Relaxed structures: Hg2Zn3Se5

One point defect at a time was put into Hg2Zn3Se5: Hg-on-Se antisite (site 2 of 3); Zn-on-Hg antisite; Se interstitial. The perfect cell has 30 atoms. Its lattice was held, and the atoms relaxed.

Hg2Zn3Se5 (Cm), relaxed in HSE06:
{"group": "Cm", "cell": {"a": 7.221, "b": 20.778, "c": 4.148, "beta": 125.06}, "sites": [["Hg", "4b", 0.4975, 0.3965, 0.9978], ["Se", "2a", 0.2327, 0.5, 0.7325], ["Se", "4b", 0.2321, 0.2931, 0.732], ["Se", "4b", 0.2783, 0.1002, 0.7784], ["Zn", "2a", 0.0033, 0.5, 0.0029], ["Zn", "4b", 0.4991, 0.2011, 0.999]]}

Hg2Zn3Se5 (Cm), relaxed in PBEsol:
{"group": "Cm", "cell": {"a": 7.152, "b": 20.559, "c": 4.102, "beta": 124.99}, "sites": [["Hg", "4b", 0.0032, 0.104, 0.0027], ["Se", "2a", 0.2682, 0, 0.2685], ["Se", "4b", 0.2194, 0.3998, 0.2192], ["Se", "4b", 0.2696, 0.2077, 0.2698], ["Zn", "2a", 0.4962, 0, 0.9965], ["Zn", "4b", 0.0007, 0.2989, 0.0008]]}

Hg2Zn3Se5 (Cm), relaxed in r2SCAN:
{"group": "Cm", "cell": {"a": 7.203, "b": 20.693, "c": 4.123, "beta": 124.92}, "sites": [["Hg", "4b", 0.4966, 0.3958, 0.997], ["Se", "2a", 0.2318, 0.5, 0.7316], ["Se", "4b", 0.2297, 0.2921, 0.7295], ["Se", "4b", 0.2819, 0.1001, 0.782], ["Zn", "2a", 0.0043, 0.5, 0.0041], ["Zn", "4b", 0.4987, 0.2011, 0.9986]]}

A neutral Hg-on-Se antisite (site 2 of 3) in Hg2Zn3Se5 (Cm), 30-atom cell, relaxed in HSE06:
30
Lattice="-4.1485 0 -5.9109 -8.2969 0 5.9109 2.0742 10.3891 2.9555" pbc="T T T"
Se -4.184 0.091 -4.352
Zn -2.088 4.161 -2.941
Hg -2.872 8.247 -2.917
Se -6.119 2.101 -1.558
Se -2.143 2.104 -1.592
Se -2.122 6.013 -1.365
Se -6.205 6.084 -1.176
Hg -0.047 2.207 -0.002
Hg -8.247 2.255 -0.042
Zn -8.317 6.274 0.115
Zn -4.073 10.365 0.14
Hg -4.183 2.036 0.237
Zn -4.098 6.201 0.156
Hg -0.181 8.313 0.236
Se -8.198 0.035 1.483
Se -8.583 8.298 1.501
Se -3.88 8.291 1.505
Se -8.299 4.299 1.632
Se -0.015 4.332 1.633
Se -4.075 4.259 1.681
Zn -10.306 0.521 2.532
Hg -6.255 8.257 2.778
Zn -6.179 4.126 2.954
Zn -2.056 4.233 3.114
Hg -1.467 8.217 3.121
Se -6.237 2.074 4.309
Se -6.137 6.079 4.463
Se -2.049 10.337 4.757
Zn -8.253 5.713 5.571
Zn -4.182 10.311 6.015

A neutral Hg-on-Se antisite (site 2 of 3) in Hg2Zn3Se5 (Cm), 30-atom cell, relaxed in PBEsol:
30
Lattice="-4.1015 0 -5.8588 -8.2031 0 5.8588 2.0508 10.2797 2.9294" pbc="T T T"
Se -4.155 0.082 -4.34
Zn -2.066 4.099 -2.904
Hg -2.784 8.154 -2.936
Se -6.041 2.071 -1.561
Se -2.135 2.056 -1.59
Se -2.112 5.957 -1.358
Se -6.138 6.034 -1.16
Hg -8.157 2.249 -0.051
Hg -0.062 2.242 0.012
Zn -8.224 6.208 0.118
Zn -4.026 10.244 0.13
Zn -4.057 6.146 0.154
Hg -4.135 2.006 0.255
Hg -0.147 8.231 0.272
Se -8.094 0.038 1.467
Se -8.5 8.21 1.491
Se -3.822 8.204 1.489
Se -8.21 4.266 1.631
Se -0.023 4.331 1.646
Se -4.029 4.229 1.673
Zn -10.2 0.472 2.5
Hg -6.179 8.159 2.782
Zn -6.113 4.073 2.925
Hg -1.428 8.118 3.032
Zn -2.042 4.194 3.104
Se -6.179 2.045 4.262
Se -6.062 6 4.434
Se -2.026 10.19 4.718
Zn -8.17 5.688 5.531
Zn -4.135 10.199 5.962

A neutral Hg-on-Se antisite (site 2 of 3) in Hg2Zn3Se5 (Cm), 30-atom cell, relaxed in r2SCAN:
30
Lattice="-4.123 0 -5.9068 -8.2461 0 5.9068 2.0615 10.3467 2.9534" pbc="T T T"
Se -4.167 0.098 -4.365
Hg -2.817 8.205 -2.965
Zn -2.079 4.126 -2.921
Se -6.072 2.088 -1.576
Se -2.153 2.067 -1.61
Se -2.113 5.973 -1.355
Se -6.172 6.059 -1.158
Hg -8.202 2.283 -0.06
Hg -0.079 2.257 0.012
Zn -8.268 6.243 0.122
Zn -4.039 10.316 0.132
Zn -4.074 6.173 0.155
Hg -0.149 8.287 0.22
Hg -4.177 2.005 0.276
Se -8.136 0.048 1.477
Se -8.54 8.263 1.493
Se -3.838 8.254 1.487
Se -8.254 4.297 1.653
Se -4.049 4.255 1.695
Se -0.019 4.364 1.661
Zn -10.245 0.494 2.513
Hg -6.203 8.217 2.786
Zn -6.143 4.103 2.955
Zn -2.049 4.225 3.132
Hg -1.422 8.165 3.06
Se -6.219 2.061 4.295
Se -6.096 6.033 4.476
Se -2.038 10.255 4.776
Zn -8.208 5.717 5.583
Zn -4.165 10.271 6.014

A neutral Zn-on-Hg antisite in Hg2Zn3Se5 (Cm), 30-atom cell, relaxed in HSE06:
30
Lattice="-4.1485 0 -5.9109 -8.2969 0 5.9109 2.0742 10.3891 2.9555" pbc="T T T"
Zn -2.076 4.185 -2.947
Se -2.057 2.066 -1.668
Se -6.223 2.086 -1.642
Se -6.222 6.094 -1.37
Se -2.088 6.097 -1.355
Se -2.091 10.372 -1.353
Hg -8.306 2.098 0.021
Hg -4.133 2.14 -0.001
Hg -0.004 2.135 0.031
Zn -8.303 6.243 0.005
Zn -4.166 6.229 0.039
Zn -4.169 10.367 0.02
Se 0.002 8.305 1.326
Se -8.181 8.309 1.406
Se -4.266 8.304 1.411
Se -4.148 -0.001 1.584
Se -8.31 4.291 1.558
Se -4.147 4.289 1.581
Se 0.01 4.314 1.563
Zn -6.23 4.222 2.961
Zn -2.066 4.186 2.954
Hg -10.341 8.236 2.961
Hg -2.1 8.242 2.961
Zn -6.222 8.26 2.954
Se -6.239 2.093 4.252
Se -6.21 6.234 4.451
Se -6.208 10.258 4.464
Zn -8.273 6.234 5.884
Zn -8.276 10.363 5.863
Zn -4.152 10.364 5.897

A neutral Zn-on-Hg antisite in Hg2Zn3Se5 (Cm), 30-atom cell, relaxed in PBEsol:
30
Lattice="-4.1015 0 -5.8588 -8.2031 0 5.8588 2.0508 10.2797 2.9294" pbc="T T T"
Zn -2.054 4.142 -2.921
Se -2.03 2.041 -1.671
Se -6.152 2.065 -1.641
Se -6.152 6.015 -1.346
Se -2.066 6.019 -1.331
Se -2.071 10.26 -1.331
Hg -8.214 2.082 0.025
Hg -4.082 2.125 0
Hg -0.005 2.118 0.037
Zn -8.212 6.182 0.003
Zn -4.12 6.165 0.042
Zn -4.123 10.255 0.023
Se 0.002 8.218 1.301
Se -8.08 8.223 1.387
Se -4.226 8.217 1.395
Se -4.101 -0.001 1.577
Se -8.218 4.261 1.551
Se -4.1 4.256 1.577
Se 0.011 4.285 1.556
Zn -2.041 4.143 2.926
Zn -6.161 4.18 2.935
Hg -10.224 8.138 2.937
Hg -2.075 8.145 2.94
Zn -6.152 8.166 2.927
Se -6.171 2.072 4.199
Se -6.139 6.167 4.411
Se -6.136 10.139 4.423
Zn -8.177 6.17 5.827
Zn -8.179 10.252 5.804
Zn -4.107 10.254 5.843

A neutral Zn-on-Hg antisite in Hg2Zn3Se5 (Cm), 30-atom cell, relaxed in r2SCAN:
30
Lattice="-4.123 0 -5.9068 -8.2461 0 5.9068 2.0615 10.3467 2.9534" pbc="T T T"
Zn -2.065 4.168 -2.943
Se -6.184 2.077 -1.66
Se -2.04 2.052 -1.694
Se -6.183 6.049 -1.353
Se -2.078 6.051 -1.337
Se -2.083 10.324 -1.34
Hg -8.258 2.098 0.029
Hg -4.101 2.143 0.001
Hg -0.006 2.132 0.041
Zn -8.255 6.224 0.004
Zn -4.142 6.205 0.047
Zn -4.146 10.322 0.024
Se 0.002 8.273 1.303
Se -8.121 8.279 1.395
Se -4.249 8.271 1.404
Se -4.122 -0.001 1.592
Se -8.263 4.296 1.566
Se -4.12 4.289 1.595
Se 0.012 4.318 1.572
Zn -6.184 8.22 2.948
Zn -6.194 4.209 2.961
Zn -2.051 4.17 2.954
Hg -10.279 8.185 2.962
Hg -2.083 8.195 2.965
Se -6.205 2.086 4.226
Se -6.172 6.208 4.446
Se -6.168 10.2 4.458
Zn -8.222 10.318 5.848
Zn -8.219 6.21 5.876
Zn -4.128 10.321 5.889

A neutral Se interstitial in Hg2Zn3Se5 (Cm), 30-atom cell, relaxed in HSE06:
31
Lattice="-4.1485 0 -5.9109 -8.2969 0 5.9109 2.0742 10.3891 2.9555" pbc="T T T"
Se -5.199 0.306 -4.8
Zn -6.336 0.077 -2.709
Se -2.224 2.1 -1.742
Se -6.288 2.158 -1.471
Se -6.101 6.08 -1.345
Se -2.004 5.936 -1.244
Hg -0.185 2.547 -0.123
Zn -8.175 6.138 -0.03
Hg -4.169 2.169 0.105
Zn -4.088 6.24 0.085
Hg -8.379 2.117 0.202
Se -8.031 8.199 1.253
Se -3.958 8.334 1.388
Se 0.183 8.252 1.51
Se 0.019 4.417 1.645
Se -4.209 0.066 1.715
Se -8.234 4.32 1.653
Se -4.098 4.325 1.658
Zn -10.341 4.168 2.918
Hg -10.045 7.794 2.901
Zn -6.159 4.164 3.033
Zn -2.032 4.163 3.02
Hg -6.03 8.214 3.026
Zn -6.178 0.01 3.135
Hg -1.912 8.324 3.146
Se -9.179 10.057 4.063
Se -6.252 2.125 4.399
Se -6.149 6.084 4.598
Se -6.027 10.342 4.639
Zn -8.22 6.302 5.967
Zn -8.012 10.306 6.148

A neutral Se interstitial in Hg2Zn3Se5 (Cm), 30-atom cell, relaxed in PBEsol:
31
Lattice="-4.1015 0 -5.8588 -8.2031 0 5.8588 2.0508 10.2797 2.9294" pbc="T T T"
Se -5.179 0.247 -4.797
Zn -6.251 0.085 -2.689
Se -2.22 2.062 -1.759
Se -6.223 2.139 -1.465
Se -6.034 6.002 -1.324
Se -1.987 5.845 -1.21
Hg -0.242 2.523 -0.096
Zn -8.093 6.073 -0.042
Hg -4.119 2.16 0.112
Zn -4.05 6.182 0.089
Hg -8.303 2.109 0.198
Se -7.926 8.119 1.219
Se -3.892 8.255 1.361
Se 0.2 8.155 1.5
Se -8.133 4.297 1.643
Se 0.024 4.385 1.646
Se -4.163 0.072 1.716
Se -4.049 4.298 1.658
Zn -10.211 4.126 2.888
Hg -9.888 7.693 2.901
Zn -6.089 4.116 3.006
Zn -2.003 4.118 2.992
Hg -5.942 8.126 2.996
Zn -6.115 0.026 3.129
Hg -1.878 8.231 3.127
Se -9.035 9.986 3.991
Se -6.213 2.11 4.363
Se -6.087 6.009 4.559
Se -5.958 10.236 4.599
Zn -8.127 6.237 5.912
Zn -7.927 10.174 6.091

A neutral Se interstitial in Hg2Zn3Se5 (Cm), 30-atom cell, relaxed in r2SCAN:
31
Lattice="-4.123 0 -5.9068 -8.2461 0 5.9068 2.0615 10.3467 2.9534" pbc="T T T"
Se -5.183 0.277 -4.802
Zn -6.293 0.091 -2.712
Se -2.236 2.069 -1.784
Se -6.271 2.156 -1.482
Se -6.063 6.04 -1.334
Se -1.999 5.885 -1.228
Hg -0.242 2.551 -0.117
Zn -8.128 6.11 -0.036
Hg -4.158 2.182 0.106
Zn -4.067 6.225 0.088
Hg -8.362 2.108 0.22
Se -7.959 8.167 1.228
Se -3.905 8.315 1.359
Se 0.193 8.21 1.49
Se -4.194 0.084 1.734
Se -8.179 4.324 1.662
Se -4.071 4.335 1.671
Se 0.022 4.411 1.657
Zn -10.271 4.145 2.915
Hg -9.949 7.728 2.897
Zn -6.119 4.149 3.032
Zn -2.015 4.147 3.019
Hg -5.956 8.17 3.023
Zn -6.138 0.02 3.161
Hg -1.875 8.3 3.166
Se -9.106 10.023 4.045
Se -6.236 2.127 4.386
Se -6.116 6.043 4.606
Se -5.97 10.294 4.651
Zn -8.177 6.271 5.962
Zn -7.96 10.243 6.125
